SrHg2Sn2 (P21/m)

SrHg2Sn2 was built from SrZn2Sn2 (P21/m) by replacing Zn by Hg.

We optimised the atoms and lattice with plane-wave r2SCAN in our DFT code, keeping the symmetry. For comparison we relaxed it with PBEsol (our DFT code) and r2SCAN+SOC (our DFT code).

Computing times, on virtual CPUs of a shared AMD EPYC server
Method | k-points | One run
r2SCAN (our DFT code) | 6×6×3 | 89 s on 1 CPU
PBEsol (our DFT code) | 6×6×3 | 71 s on 1 CPU
r2SCAN+SOC (our DFT code) | 6×6×3 | 98 s on 4 CPUs
OFR2 (VASP) | 6×6×3 | not given
HSE06 (our DFT code) | 6×6×3 | 76 s on 6 CPUs
One run is the wall time to compute the 10-atom cell from scratch, at fixed geometry with those k-points, plus any analysis of its bands, orbitals and charges, which differs between methods.

r2SCAN: This metal's shear constants change too much with the k-mesh or smearing to give. The density of states is a broadened average over interpolated bands, and can be 20% or more from the value at the Fermi level itself.

Formation energy (eV/atom): r2SCAN gives −0.346, PBEsol gives −0.393, r2SCAN+SOC gives −0.391
Volume per atom (Å³): r2SCAN gives 28.59, PBEsol gives 27.75, r2SCAN+SOC gives 28.24
Bulk modulus (GPa): r2SCAN gives 43
Density of states at E_F (states/eV per atom): r2SCAN gives 0.19, PBEsol gives 0.24, r2SCAN+SOC gives 0.19
Highest phonon at Γ (cm⁻¹): PBEsol gives 159

It has no band gap in r2SCAN. It has none in HSE06 either. Local-orbital LDA in the program SIESTA disagrees on the formation energy, giving −0.613 eV/atom.

At 0 K, PBEsol finds a vibration that is very soft or unstable.

The crystal is monoclinic (P21/m). Its primitive cell in POSCAR format:
SrHg2Sn2
1.0
4.8532 0 -0.0286
0 4.9151 0
-0.2261 0 11.9874
Hg Sr Sn
4 2 4
Direct
0.1407 0.75 0.6433
0.8593 0.25 0.3567
0.7908 0.75 0.0073
0.2092 0.25 0.9927
0.2539 0.75 0.2342
0.7461 0.25 0.7658
0.2942 0.75 0.868
0.7058 0.25 0.132
0.6901 0.75 0.4874
0.3099 0.25 0.5126